Relaxed structures from a DFT study of β-Ga2O3 (C2/m) with H on 1.67% of the O sites (9.5×10²⁰ cm⁻³); periodic array of neutral dopants, site beside 3 Ga (1 of them tetrahedral), at the undoped r2SCAN lattice

They can include metastable forms, forms that only their symmetry keeps from distorting, and reference structures, such as a clean host or a free molecule. Many lattices were held, and may come from another functional.

A doped cell (40 Ga, 1 H and 59 O atoms), relaxed in r2SCAN on the undoped crystal's lattice:
100
Lattice="4.7396 7.5993 5.6432 -4.7396 7.5993 -5.6432 -2.7772 0 11.2817" pbc="T T T"
Ga -4.028 7.597 -3.984
O -3.547 7.59 -2.212
Ga -3.926 6.079 -1.049
Ga -3.925 9.08 -1.049
O -2.075 12.188 -0.401
O -2.037 3.036 -0.343
O -2.03 6.079 -0.348
O -2.037 9.123 -0.343
O -4.093 7.593 0.348
Ga -2.199 4.569 1.046
Ga -2.199 7.59 1.046
Ga -2.193 10.612 1.073
O -0.294 1.519 1.381
O -0.286 4.568 1.385
O -0.286 7.591 1.385
O -0.294 10.64 1.381
O -0.293 13.679 1.361
Ga 0.707 3.042 1.675
Ga 0.724 6.079 1.667
Ga -5.421 7.593 1.664
Ga 0.707 9.117 1.675
Ga 0.712 12.162 1.659
O -2.562 3.058 2.213
O -2.571 6.079 2.205
O -2.562 9.101 2.213
O -2.578 12.164 2.175
H 1.202 6.079 3.211
O -4.942 7.599 3.437
O 1.193 12.168 3.431
O 1.165 3.043 3.461
O 1.165 9.116 3.461
Ga -2.09 3.041 3.985
Ga -2.105 6.079 3.975
Ga -2.09 9.118 3.985
Ga -2.105 12.162 3.963
O -1.059 4.573 4.226
O -1.059 7.586 4.226
O -1.096 13.679 4.244
O -1.093 1.514 4.256
O -1.093 10.645 4.256
Ga -5.305 6.079 4.592
Ga -5.308 9.111 4.605
Ga 0.815 10.678 4.594
Ga 0.766 4.431 4.734
Ga 0.766 7.728 4.734
O 2.665 7.57 5.242
O -3.414 3.046 5.295
O -3.413 6.079 5.292
O -3.414 9.113 5.295
O -3.426 12.16 5.287
O 0.624 6.079 5.897
O 0.636 2.999 6.04
O -5.474 7.597 5.991
O 0.636 9.16 6.04
O 0.647 12.165 5.991
Ga -3.59 4.558 6.693
Ga 2.554 6.079 6.665
Ga -3.59 7.601 6.693
Ga 2.546 9.146 6.716
Ga -3.604 10.645 6.69
O -1.7 1.503 7.028
O -1.668 4.555 6.994
O -1.668 7.604 6.994
O -1.7 10.656 7.028
O -1.69 13.679 7.02
Ga -0.715 3.02 7.346
Ga -0.683 6.079 7.299
Ga -0.715 9.139 7.346
Ga -0.682 12.166 7.308
O -3.954 3.037 7.849
O -3.942 6.079 7.843
O 2.162 7.595 7.819
O -3.954 9.122 7.849
O -3.993 12.174 7.846
O -0.199 3.033 9.097
O -0.198 6.079 9.067
O -0.199 9.126 9.097
O -0.202 12.16 9.08
Ga -3.482 3.038 9.624
Ga -3.478 6.079 9.62
Ga 2.635 7.596 9.606
Ga -3.482 9.121 9.624
Ga -3.469 12.157 9.606
O -2.481 1.518 9.912
O -2.477 4.557 9.901
O -2.477 7.602 9.901
O -2.481 10.641 9.912
O -2.479 13.679 9.906
Ga -0.574 4.56 10.239
Ga -0.574 7.599 10.239
Ga -0.568 10.648 10.248
O 1.314 7.599 10.93
O -0.744 3.036 11.644
O -0.745 6.079 11.622
O -0.744 9.123 11.644
O -0.735 12.162 11.634
Ga 1.15 6.079 12.316
Ga 1.136 9.113 12.333
O 0.747 7.585 13.489
Ga 1.27 7.601 15.249

A doped cell (40 Ga, 1 H and 59 O atoms), relaxed in r2SCAN on the undoped crystal's lattice:
100
Lattice="4.7396 7.5993 5.6432 -4.7396 7.5993 -5.6432 -2.7772 0 11.2817" pbc="T T T"
Ga -4.037 7.596 -3.983
O -3.564 7.593 -2.212
Ga -3.918 6.079 -1.045
Ga -3.916 9.118 -1.05
O -2.033 3.043 -0.344
O -2.034 6.079 -0.345
O -2.033 9.116 -0.344
O -2.034 12.167 -0.346
O -4.095 7.595 0.352
Ga -2.203 4.563 1.051
Ga -2.203 7.596 1.051
Ga -2.201 10.626 1.058
O -0.278 13.679 1.261
O -0.291 1.522 1.38
O -0.296 4.561 1.39
O -0.296 7.597 1.39
O -0.291 10.637 1.38
Ga -5.44 7.594 1.642
Ga 0.707 3.042 1.674
Ga 0.712 6.079 1.667
Ga 0.707 9.117 1.674
Ga 0.702 12.163 1.66
O -2.584 3.05 2.214
O -2.579 6.079 2.218
O -2.584 9.109 2.214
O -2.556 12.156 2.204
O 1.21 3.04 3.442
O 1.197 6.079 3.443
O -5.046 7.557 3.445
O 1.21 9.119 3.442
O 1.176 12.165 3.432
Ga -2.093 3.037 3.983
Ga -2.013 6.079 3.963
Ga -2.093 9.122 3.983
Ga -2.086 12.155 3.978
O -1.087 1.523 4.268
O -1.068 4.542 4.265
O -1.068 7.617 4.265
O -1.087 10.636 4.268
O -1.091 13.679 4.26
Ga 0.823 4.554 4.603
Ga -5.102 6.079 4.636
Ga 0.823 7.605 4.603
Ga -5.331 9.11 4.601
Ga 0.824 10.64 4.593
O -3.435 3.064 5.286
O -3.326 6.079 5.305
O 2.705 7.591 5.297
O -3.435 9.095 5.286
O -3.427 12.15 5.281
O 0.659 3.038 5.996
O 0.651 6.079 5.995
O -5.48 7.555 5.974
O 0.659 9.121 5.996
O 0.644 12.163 5.995
Ga -3.564 4.547 6.717
Ga 2.525 6.079 6.704
Ga -3.564 7.612 6.717
Ga 2.538 9.133 6.701
Ga -3.597 10.633 6.672
O -1.693 1.52 7.018
O -1.667 4.551 7.028
O -1.667 7.608 7.028
O -1.693 10.639 7.018
O -1.719 13.679 7.046
Ga -0.671 3.029 7.305
Ga -0.677 6.079 7.308
Ga -0.671 9.13 7.305
Ga -0.7 12.164 7.285
O -3.965 3.032 7.847
O -3.942 6.079 7.844
O 2.183 7.602 7.847
O -3.965 9.127 7.847
O -3.968 12.171 7.823
O -0.218 3.017 9.084
O -0.202 6.079 9.08
O -0.218 9.142 9.084
O -0.306 12.201 9.088
Ga -3.485 3.027 9.624
Ga -3.479 6.079 9.627
Ga 2.653 7.603 9.621
Ga -3.485 9.132 9.624
Ga -3.555 12.16 9.589
H -2.772 13.679 9.816
O -2.507 1.476 9.906
O -2.485 4.549 9.902
O -2.485 7.61 9.902
O -2.507 10.683 9.906
Ga -0.58 4.554 10.225
Ga -0.58 7.605 10.225
Ga -0.592 10.648 10.244
O 1.312 7.608 10.924
O -0.748 3.028 11.632
O -0.749 6.079 11.622
O -0.748 9.131 11.632
O -0.741 12.203 11.617
Ga 1.132 6.079 12.284
Ga 1.142 9.126 12.315
O 0.771 7.588 13.466
Ga 1.185 7.598 15.232
